Relaxed structures: TiTaSiGe

Biaxial strain was applied to TiTaSiGe in the (001) plane. Positive strain is tensile. Indices refer to the conventional cell of the ordered crystal (Pmmm). The atoms and the rest of the lattice relaxed, so that the only stress is the imposed one.

TiTaSiGe (Pmmm), -2% biaxial strain in the (001) plane, relaxed in PBE (VASP):
{"group": "Pmmm", "cell": {"a": 3.539, "b": 4.571, "c": 7.73}, "sites": [["Ge", "2t", 0.5, 0.5, 0.2445], ["Si", "2q", 0, 0, 0.2547], ["Ta", "1b", 0.5, 0, 0], ["Ta", "1g", 0, 0.5, 0.5], ["Ti", "1d", 0.5, 0, 0.5], ["Ti", "1e", 0, 0.5, 0]]}

TiTaSiGe (Pmmm), -1% biaxial strain in the (001) plane, relaxed in PBE (VASP):
{"group": "Pmmm", "cell": {"a": 3.575, "b": 4.618, "c": 7.649}, "sites": [["Ge", "2t", 0.5, 0.5, 0.2444], ["Si", "2q", 0, 0, 0.2549], ["Ta", "1b", 0.5, 0, 0], ["Ta", "1g", 0, 0.5, 0.5], ["Ti", "1d", 0.5, 0, 0.5], ["Ti", "1e", 0, 0.5, 0]]}

TiTaSiGe (Pmmm), +1% biaxial strain in the (001) plane, relaxed in PBE (VASP):
{"group": "Pmmm", "cell": {"a": 3.648, "b": 4.711, "c": 7.504}, "sites": [["Ge", "2t", 0.5, 0.5, 0.2441], ["Si", "2q", 0, 0, 0.2551], ["Ta", "1b", 0.5, 0, 0], ["Ta", "1g", 0, 0.5, 0.5], ["Ti", "1d", 0.5, 0, 0.5], ["Ti", "1e", 0, 0.5, 0]]}

TiTaSiGe (Pmmm), +2% biaxial strain in the (001) plane, relaxed in PBE (VASP):
{"group": "Pmmm", "cell": {"a": 3.684, "b": 4.758, "c": 7.433}, "sites": [["Ge", "2t", 0.5, 0.5, 0.244], ["Si", "2q", 0, 0, 0.2552], ["Ta", "1b", 0.5, 0, 0], ["Ta", "1g", 0, 0.5, 0.5], ["Ti", "1d", 0.5, 0, 0.5], ["Ti", "1e", 0, 0.5, 0]]}

TiTaSiGe (Pmmm), +2% biaxial strain in the (001) plane, other dimensions held, relaxed in PBE (VASP):
{"group": "Pmmm", "cell": {"a": 3.684, "b": 4.758, "c": 7.574}, "sites": [["Ge", "2t", 0.5, 0.5, 0.2444], ["Si", "2q", 0, 0, 0.2547], ["Ta", "1b", 0.5, 0, 0], ["Ta", "1g", 0, 0.5, 0.5], ["Ti", "1d", 0.5, 0, 0.5], ["Ti", "1e", 0, 0.5, 0]]}
